Computed properties of MgZn3S2Te2 (P3m1)

The starting structure is that of ZnS (P6_3mc), with 1/2 of the S replaced by Te and 1/4 of the Zn replaced by Mg in one ordered arrangement.

Method
Structure relaxed by PBE in the program VASP. Also run on that structure: the hybrid PBE0 (VASP). Relaxed separately: the machine-learned potential PET-OMAD-S and r2SCAN (VASP).

Computing times, on virtual CPUs of a shared server
Method | k-points | One run
PBE (VASP) | 8×8×2 | 72 s on 1 CPU
r2SCAN (VASP) | 8×8×2 | 2.2 min on 4 CPUs
PBE0 (VASP) | 4×4×1 | 4.2 min on 1 CPU
PET-OMAD-S | n/a | under 1 s on 1 CPU
One run is the wall time to compute the 8-atom cell from scratch, at fixed geometry with those k-points, plus any analysis of its bands, orbitals and charges, which differs between methods.

Spin-orbit coupling is left out of the properties listed below, though the crystal holds Te. The formation energy's elemental references include the S8 molecule.

Structure
The crystal is trigonal, P3m1 (No. 156), with a = 4.171 Å, c = 13.532 Å. Its sites are Mg 1b (1/3, 2/3, 0.2485); S 1b (1/3, 2/3, 0.4312), 1a (0, 0, 0.1964); Zn 1c (2/3, 1/3, 0.7501), 1a (0, 0, 0.4786), 1a (0, 0, 0.0223); Te 1c (2/3, 1/3, 0.9468), 1a (0, 0, 0.6761). Mg has 4 S at 2.47 to 2.51 Å.

Stability
At 0 K, PBE finds no imaginary vibration at the zone centre.

Properties
Band gap (eV): PBE gives 0.50, PBE0 gives 2.11, r2SCAN gives 1.02
Formation energy (eV/atom): PBE gives −0.733, PET-OMAD-S gives −0.713, r2SCAN gives −0.884
Volume per atom (Å³): PBE gives 25.48, PET-OMAD-S gives 24.37, r2SCAN gives 24.73
Bulk modulus (GPa): PBE gives 50, PET-OMAD-S gives 55
Harmonic-mean electron mass (m_e): PBE gives 0.130, r2SCAN gives 0.182
Harmonic-mean hole mass (m_e): PBE gives 0.26, r2SCAN gives 0.32
Shear modulus (GPa): PBE gives 23, PET-OMAD-S gives 23

In PBE the gap is direct; the valence edge is mainly Te p. Local-orbital PBE in the program CP2K has no result, as its relaxation didn't settle in 14 steps.